Computed properties of La2Ag2SiZn (P3m1)

La2Ag2SiZn was derived from La2Ag2SiSn (P3m1) by replacing Sn by Zn.

Structure relaxed by r2SCAN in a DFT program. Relaxed separately: PBEsol.

Computing times, on virtual CPUs of a shared AMD EPYC server
Method | k-points | One run
r2SCAN | 9×9×5 | 71 s on 1 CPU
PBEsol | 9×9×5 | 43 s on 1 CPU
r2SCAN+SOC | 9×9×5 | 2.2 min on 1 CPU
HSE06 | 7×7×4 | 79 s on 4 CPUs
HSE03 | 7×7×4 | 71 s on 4 CPUs
One run is the wall time to compute the 6-atom cell from scratch, at fixed geometry with those k-points, plus any analysis of its bands, orbitals and charges, which differs between methods.

The plasma energy is the unscreened one, from the bands' slopes on the Fermi surface, which was sampled on a fine grid of its own, and not on the k-mesh. It is not the plasmon's energy, which is shifted by transitions between bands. Among metals that have been measured, Drude fits to optical data mostly come within 10% of such values for simple and noble metals. They are up to about 40% lower for transition metals and their compounds, and lower still for strongly correlated ones. The mean over directions is a root mean square. The product ρλ of resistivity and mean free path follows from the Fermi surface alone, which was sampled on a fine grid of its own, and not on the k-mesh. It assumes one mean free path λ for all electrons, and gives neither ρ nor λ by itself. The smaller it is, the less resistivity a thin film's or wire's surfaces add. As a guide to real films it is rough: among metals that have been measured, fits to resistivity against thickness match it for some, and are larger for most, at times tenfold. The mean over directions is a harmonic one.

Formation energy (eV/atom): r2SCAN gives −0.440, PBEsol gives −0.408
Volume per atom (Å³): r2SCAN gives 24.12, PBEsol gives 23.08
Drude plasma energy (mean over directions), in eV: r2SCAN gives 3.15, PBEsol gives 3.07
Resistivity times mean free path, ρλ (mean over directions), in 10⁻¹⁶ Ω m²: r2SCAN gives 16.8, PBEsol gives 16.4

It has no band gap in r2SCAN. It has none in HSE06 or HSE03 either.

At 0 K, PBEsol finds an imaginary vibration in a supercell of 108 atoms, which may only come from too few k-points.

The crystal is trigonal (P3m1). Its primitive cell in extended XYZ format, in Å:
6
Lattice="4.5012 0 0 -2.2506 3.8981 0 0 0 8.2483" pbc="T T T"
Si 2.251 1.299 1.9
Ag 0 2.599 2.1
Ag 2.251 1.299 6.157
Zn 0 2.599 6.068
La 0 0 0.007
La 0 0 4.032